Relaxed structures: La3Ag2Al7

One point defect at a time was put into La3Ag2Al7: Al vacancy (6-fold site); Al-on-Ag antisite; La vacancy (20-fold site). The perfect cell has 48 atoms. Its lattice was held, and the atoms relaxed.

La3Ag2Al7 (R-3m), relaxed in r2SCAN+D4:
{"group": "R-3m", "cell": {"a": 5.683, "c": 26.929}, "sites": [["Ag", "6c", 0, 0, 0.3362], ["Al", "3b", 0, 0, 0.5], ["Al", "18h", 0.0074, 0.5037, 0.9189], ["La", "3a", 0, 0, 0], ["La", "6c", 0, 0, 0.1426]]}

A neutral Al vacancy (6-fold site) in La3Ag2Al7 (R-3m), 48-atom cell, relaxed in r2SCAN:
{"group": "R-3m", "cell": {"a": 11.411, "c": 27.01}, "sites": [["Ag", "6c", 0, 0, 0.1673], ["Ag", "18h", 0.0016, 0.5008, 0.8365], ["Al", "9e", 0, 0.5, 0], ["Al", "18h", 0.0819, 0.1637, 0.2494], ["Al", "18h", 0.0836, 0.1672, 0.0874], ["Al", "36i", 0.0041, 0.2515, 0.5808], ["La", "3b", 0, 0, 0.5], ["La", "6c", 0, 0, 0.3575], ["La", "9d", 0, 0.5, 0.5], ["La", "18h", 0.0042, 0.5021, 0.642]]}

A neutral Al vacancy (6-fold site) in La3Ag2Al7 (R-3m), 48-atom cell, relaxed in PBEsol:
{"group": "R-3m", "cell": {"a": 11.328, "c": 26.741}, "sites": [["Ag", "6c", 0, 0, 0.1668], ["Ag", "18h", 0.0018, 0.5009, 0.8363], ["Al", "9e", 0, 0.5, 0], ["Al", "18h", 0.0818, 0.1635, 0.2492], ["Al", "18h", 0.0834, 0.1669, 0.0866], ["Al", "36i", 0.0043, 0.2518, 0.5808], ["La", "3b", 0, 0, 0.5], ["La", "6c", 0, 0, 0.3574], ["La", "9d", 0, 0.5, 0.5], ["La", "18h", 0.0033, 0.5017, 0.6422]]}

A neutral Al vacancy (6-fold site) in La3Ag2Al7 (R-3m), 48-atom cell, relaxed in r2SCAN+D4:
{"group": "R-3m", "cell": {"a": 11.367, "c": 26.929}, "sites": [["Ag", "6c", 0, 0, 0.1674], ["Ag", "18h", 0.0015, 0.5008, 0.8364], ["Al", "9e", 0, 0.5, 0], ["Al", "18h", 0.0819, 0.1638, 0.2495], ["Al", "18h", 0.0835, 0.167, 0.0874], ["Al", "36i", 0.004, 0.2515, 0.5808], ["La", "3b", 0, 0, 0.5], ["La", "6c", 0, 0, 0.3575], ["La", "9d", 0, 0.5, 0.5], ["La", "18h", 0.0046, 0.5023, 0.6421]]}

A neutral Al-on-Ag antisite in La3Ag2Al7 (R-3m), 48-atom cell, relaxed in r2SCAN:
{"group": "R3m", "cell": {"a": 11.411, "c": 27.01}, "sites": [["Ag", "3a", 0, 0, 0.8361], ["Ag", "9b", 0.1671, 0.3342, 0.497], ["Ag", "9b", 0.1676, 0.3352, 0.1695], ["Al", "3a", 0, 0, 0.1649], ["Al", "3a", 0, 0, 0.9995], ["Al", "9b", 0.0823, 0.1647, 0.2483], ["Al", "9b", 0.0852, 0.1704, 0.0856], ["Al", "9b", 0.1625, 0.0812, 0.752], ["Al", "9b", 0.1671, 0.3342, 0.3335], ["Al", "9b", 0.1703, 0.0852, 0.9144], ["Al", "18c", 0.0043, 0.2522, 0.581], ["Al", "18c", 0.0858, 0.4156, 0.0855], ["La", "3a", 0, 0, 0.3576], ["La", "3a", 0, 0, 0.5001], ["La", "3a", 0, 0, 0.6424], ["La", "9b", 0.1669, 0.3339, 0.9755], ["La", "9b", 0.1674, 0.3347, 0.8332], ["La", "9b", 0.1674, 0.3348, 0.691]]}

A neutral Al-on-Ag antisite in La3Ag2Al7 (R-3m), 48-atom cell, relaxed in PBEsol:
{"group": "R3m", "cell": {"a": 11.328, "c": 26.741}, "sites": [["Ag", "3a", 0, 0, 0.8361], ["Ag", "9b", 0.167, 0.334, 0.497], ["Ag", "9b", 0.1673, 0.3347, 0.1695], ["Al", "3a", 0, 0, 0.1649], ["Al", "3a", 0, 0, 0.9994], ["Al", "9b", 0.0823, 0.1645, 0.2487], ["Al", "9b", 0.0853, 0.1707, 0.0852], ["Al", "9b", 0.1624, 0.0812, 0.752], ["Al", "9b", 0.1672, 0.3343, 0.3335], ["Al", "9b", 0.1705, 0.0852, 0.9144], ["Al", "18c", 0.0044, 0.2521, 0.5811], ["Al", "18c", 0.0858, 0.4156, 0.0855], ["La", "3a", 0, 0, 0.3577], ["La", "3a", 0, 0, 0.5001], ["La", "3a", 0, 0, 0.6424], ["La", "9b", 0.1669, 0.3339, 0.9755], ["La", "9b", 0.1673, 0.3346, 0.8333], ["La", "9b", 0.1674, 0.3348, 0.6909]]}

A neutral Al-on-Ag antisite in La3Ag2Al7 (R-3m), 48-atom cell, relaxed in r2SCAN+D4:
{"group": "R3m", "cell": {"a": 11.367, "c": 26.929}, "sites": [["Ag", "3a", 0, 0, 0.836], ["Ag", "9b", 0.1671, 0.3341, 0.4971], ["Ag", "9b", 0.1675, 0.3351, 0.1694], ["Al", "3a", 0, 0, 0.165], ["Al", "3a", 0, 0, 0.9995], ["Al", "9b", 0.0823, 0.1647, 0.2483], ["Al", "9b", 0.0851, 0.1702, 0.0856], ["Al", "9b", 0.1626, 0.0813, 0.752], ["Al", "9b", 0.1671, 0.3342, 0.3335], ["Al", "9b", 0.1702, 0.0851, 0.9144], ["Al", "18c", 0.0042, 0.2521, 0.5811], ["Al", "18c", 0.0857, 0.4157, 0.0855], ["La", "3a", 0, 0, 0.3576], ["La", "3a", 0, 0, 0.5001], ["La", "3a", 0, 0, 0.6424], ["La", "9b", 0.167, 0.3339, 0.9756], ["La", "9b", 0.1674, 0.3348, 0.8332], ["La", "9b", 0.1674, 0.3348, 0.6909]]}

A neutral La vacancy (20-fold site) in La3Ag2Al7 (R-3m), 48-atom cell, relaxed in r2SCAN:
{"group": "R-3m", "cell": {"a": 11.411, "c": 27.01}, "sites": [["Ag", "6c", 0, 0, 0.3361], ["Ag", "18h", 0.0221, 0.5111, 0.6642], ["Al", "3b", 0, 0, 0.5], ["Al", "9d", 0, 0.5, 0.5], ["Al", "18h", 0.0821, 0.1641, 0.7466], ["Al", "18h", 0.0852, 0.1704, 0.5864], ["Al", "36i", 0.0038, 0.2571, 0.0815], ["La", "6c", 0, 0, 0.1374], ["La", "9e", 0, 0.5, 0], ["La", "18h", 0.0013, 0.5006, 0.8564]]}

A neutral La vacancy (20-fold site) in La3Ag2Al7 (R-3m), 48-atom cell, relaxed in PBEsol:
{"group": "R-3m", "cell": {"a": 11.328, "c": 26.741}, "sites": [["Ag", "6c", 0, 0, 0.3361], ["Ag", "18h", 0.0213, 0.5107, 0.6642], ["Al", "3b", 0, 0, 0.5], ["Al", "9d", 0, 0.5, 0.5], ["Al", "18h", 0.082, 0.164, 0.7464], ["Al", "18h", 0.0853, 0.1705, 0.5864], ["Al", "36i", 0.0039, 0.257, 0.0816], ["La", "6c", 0, 0, 0.1381], ["La", "9e", 0, 0.5, 0], ["La", "18h", 0.0011, 0.5006, 0.8564]]}

A neutral La vacancy (20-fold site) in La3Ag2Al7 (R-3m), 48-atom cell, relaxed in r2SCAN+D4:
{"group": "R-3m", "cell": {"a": 11.367, "c": 26.929}, "sites": [["Ag", "6c", 0, 0, 0.336], ["Ag", "18h", 0.0226, 0.5113, 0.6642], ["Al", "3b", 0, 0, 0.5], ["Al", "9d", 0, 0.5, 0.5], ["Al", "18h", 0.0821, 0.1642, 0.7466], ["Al", "18h", 0.0852, 0.1703, 0.5864], ["Al", "36i", 0.0037, 0.2569, 0.0815], ["La", "6c", 0, 0, 0.1376], ["La", "9e", 0, 0.5, 0], ["La", "18h", 0.0012, 0.5006, 0.8564]]}
